Trigonal Hf2NbC2N from first principles

This crystal was derived from Hf2ZrC2N (P3m1; itself made from HfC by substitution) by replacing Zr by Nb.

Method
We optimised the atoms and lattice with plane-wave PBE in VASP, keeping the symmetry. For comparison we relaxed it with the machine-learned potential PET-MAD-S 1.6.

Computing times, on virtual CPUs of a shared server
Method | k-points | One run
PBE (VASP) | 12×12×4 | 60 s on 1 CPU
r2SCAN+rVV10 (VASP) | 12×12×4 | 4.4 min on 2 CPUs
PET-MAD-S 1.6 | n/a | under 1 s on 1 CPU
One run is the wall time to compute the 6-atom cell from scratch, at fixed geometry with those k-points, plus any analysis of its bands, orbitals and charges, which differs between methods.

The formation energy's elemental references include diamond-cubic C. The plasma energy is the unscreened one, from the bands' slopes on the Fermi surface, which was sampled on a fine grid of its own, and not on the k-mesh. It is not the plasmon's energy, which is shifted by transitions between bands. Among metals that have been measured, Drude fits to optical data mostly come within 10% of such values for simple and noble metals. They are up to about 40% lower for transition metals and their compounds, and lower still for strongly correlated ones. The mean over directions is a root mean square. Spin-orbit coupling can matter with Hf: in tests on metals with 5d elements, it lowered the plasma energy by 5% typically and 17% at most. The product ρλ of resistivity and mean free path follows from the Fermi surface alone, which was sampled on a fine grid of its own, and not on the k-mesh. It assumes one mean free path λ for all electrons, and gives neither ρ nor λ by itself. The smaller it is, the less resistivity a thin film's or wire's surfaces add. As a guide to real films it is rough: among metals that have been measured, fits to resistivity against thickness match it for some, and are larger for most, at times tenfold. The mean over directions is a harmonic one, and can be far from the value in any one direction: here the values in the basal plane and along c differ by a factor of up to 1.7. Spin-orbit coupling can matter with Hf: in tests on W and Pt, it raised ρλ by 10 to 25%.

Structure
The crystal is trigonal (P3m1). Its primitive cell in extended XYZ format, in Å:
6
Lattice="3.233 0 0 -1.6165 2.7999 0 0 0 7.8809" pbc="T T T"
C 0 1.867 6.503
C 1.617 0.933 1.359
N 0 0 3.954
Nb 1.617 0.933 5.297
Hf 0 0 7.84
Hf 0 1.867 2.629

Properties
Property | Method and value
Formation energy (eV/atom) | PBE gives −1.110, PET-MAD-S 1.6 gives −1.238
Volume per atom (Å³) | PBE gives 11.89, PET-MAD-S 1.6 gives 11.85
Drude plasma energy (mean over directions), in eV | PBE gives 4.58
Resistivity times mean free path, ρλ (mean over directions), in 10⁻¹⁶ Ω m² | PBE gives 14.9

It has no band gap in PBE, and the states at the Fermi level are mainly Nb d and Hf d.

Stability
At 0 K, PET-MAD-S 1.6 finds no imaginary vibration in a supercell of 24 atoms.